Relaxed structures: In4Ga3As7

Biaxial strain was applied to In4Ga3As7 in the (0001) plane. Positive strain is tensile. Indices refer to the conventional cell of the ordered crystal (R3m). On the cubic axes of the simpler crystal in which Ga and In aren't told apart, (0001) is of the type {111}. The atoms and the rest of the lattice relaxed, so that the only stress is the imposed one.

In4Ga3As7 (R3m), -1% biaxial strain in the (0001) plane, relaxed in PBEsol:
{"group": "Cm", "cell": {"a": 7.162, "b": 4.135, "c": 24.198, "beta": 95.67}, "sites": [["As", "2a", 0.0718, 0.5, 0.7156], ["As", "2a", 0.1443, 0, 0.4329], ["As", "2a", 0.2109, 0.5, 0.133], ["As", "2a", 0.2887, 0, 0.8659], ["As", "2a", 0.3553, 0.5, 0.5661], ["As", "2a", 0.4274, 0, 0.2824], ["As", "2a", 0.4999, 0.5, 0.9997], ["Ga", "2a", 0.1772, 0.5, 0.0314], ["Ga", "2a", 0.3215, 0.5, 0.4645], ["Ga", "2a", 0.4659, 0.5, 0.8977], ["In", "2a", 0.0356, 0.5, 0.6069], ["In", "2a", 0.1079, 0, 0.3235], ["In", "2a", 0.2522, 0, 0.7567], ["In", "2a", 0.3912, 0, 0.1737]]}

In4Ga3As7 (R3m), -2% biaxial strain in the (0001) plane, relaxed in PBEsol:
{"group": "Cm", "cell": {"a": 7.09, "b": 4.093, "c": 24.333, "beta": 95.58}, "sites": [["As", "2a", 0.0717, 0.5, 0.7152], ["As", "2a", 0.1442, 0, 0.4326], ["As", "2a", 0.2107, 0.5, 0.1324], ["As", "2a", 0.2886, 0, 0.8658], ["As", "2a", 0.3552, 0.5, 0.5656], ["As", "2a", 0.4273, 0, 0.282], ["As", "2a", 0.4998, 0.5, 0.9994], ["Ga", "2a", 0.1772, 0.5, 0.0315], ["Ga", "2a", 0.3216, 0.5, 0.4647], ["Ga", "2a", 0.4661, 0.5, 0.898], ["In", "2a", 0.0358, 0.5, 0.6074], ["In", "2a", 0.108, 0, 0.324], ["In", "2a", 0.2524, 0, 0.7572], ["In", "2a", 0.3913, 0, 0.1741]]}

In4Ga3As7 (R3m), -3% biaxial strain in the (0001) plane, relaxed in PBEsol:
{"group": "Cm", "cell": {"a": 7.018, "b": 4.051, "c": 24.475, "beta": 95.49}, "sites": [["As", "2a", 0.0002, 0, 0.0009], ["As", "2a", 0.0728, 0.5, 0.7185], ["As", "2a", 0.145, 0, 0.4348], ["As", "2a", 0.2114, 0.5, 0.1345], ["As", "2a", 0.2895, 0, 0.8681], ["As", "2a", 0.3559, 0.5, 0.5677], ["As", "2a", 0.4284, 0, 0.2851], ["Ga", "2a", 0.0338, 0, 0.1016], ["Ga", "2a", 0.1783, 0, 0.535], ["Ga", "2a", 0.3227, 0, 0.9683], ["In", "2a", 0.1086, 0.5, 0.8255], ["In", "2a", 0.2474, 0.5, 0.2422], ["In", "2a", 0.3918, 0.5, 0.6755], ["In", "2a", 0.4641, 0, 0.3922]]}

In4Ga3As7 (R3m), -3% biaxial strain in the (0001) plane, other dimensions held, relaxed in PBEsol:
{"group": "Cm", "cell": {"a": 7.018, "b": 4.051, "c": 24.054, "beta": 95.6}, "sites": [["As", "2a", 0.0717, 0.5, 0.7152], ["As", "2a", 0.1442, 0, 0.4327], ["As", "2a", 0.2107, 0.5, 0.1321], ["As", "2a", 0.2887, 0, 0.866], ["As", "2a", 0.3551, 0.5, 0.5654], ["As", "2a", 0.4273, 0, 0.2819], ["As", "2a", 0.4999, 0.5, 0.9994], ["Ga", "2a", 0.1772, 0.5, 0.0312], ["Ga", "2a", 0.3215, 0.5, 0.4645], ["Ga", "2a", 0.4661, 0.5, 0.898], ["In", "2a", 0.0358, 0.5, 0.6075], ["In", "2a", 0.1081, 0, 0.3242], ["In", "2a", 0.2525, 0, 0.7575], ["In", "2a", 0.3914, 0, 0.1741]]}
